Computed properties of Ti2PtAl5 (P2)

Ti2PtAl5 was built from Ti2NiAl5 (P2; itself made from Al by substitution) by replacing Ni by Pt.

Method
Structure relaxed by PBEsol in the program VASP. Relaxed separately: the machine-learned potential PET-OMat-S.

Computing times, on virtual CPUs of a shared server
Method | k-points | One run
PBEsol (VASP) | 9×7×8 | 3.4 min on 1 CPU
r2SCAN (VASP) | 9×7×8 | 3.1 min on 8 CPUs
PET-OMat-S | n/a | under 1 s on 1 CPU
One run is the wall time to compute the 8-atom cell from scratch, at fixed geometry with those k-points, plus any analysis of its bands, orbitals and charges, which differs between methods.

The density of states is a broadened average over interpolated bands, and can be 20% or more from the value at the Fermi level itself.

Structure
The crystal is monoclinic (P2). Its primitive cell in extended XYZ format, in Å:
8
Lattice="4.8125 0 0.0548 0 5.5854 0 -1.5531 0 4.6024" pbc="T T T"
Al 0 5.559 0
Al 2.406 4.183 0.027
Al -0.777 1.375 2.301
Al 2.406 1.492 0.027
Al 1.63 0.03 2.329
Ti 1.63 2.866 2.329
Ti -0.777 4.095 2.301
Pt 0 2.742 0

Properties
Property | PBEsol | PET-OMat-S
Formation energy (eV/atom) | −0.405 | −0.404
Volume per atom (Å³) | 15.52 | 15.92
Bulk modulus (GPa) | n/a | 120
Density of states at E_F (states/eV per atom) | 0.57 | n/a

It has no band gap in PBEsol, and the states at the Fermi level are mainly Ti d.

Stability
At 0 K, PET-OMat-S finds no imaginary vibration in a supercell of 64 atoms.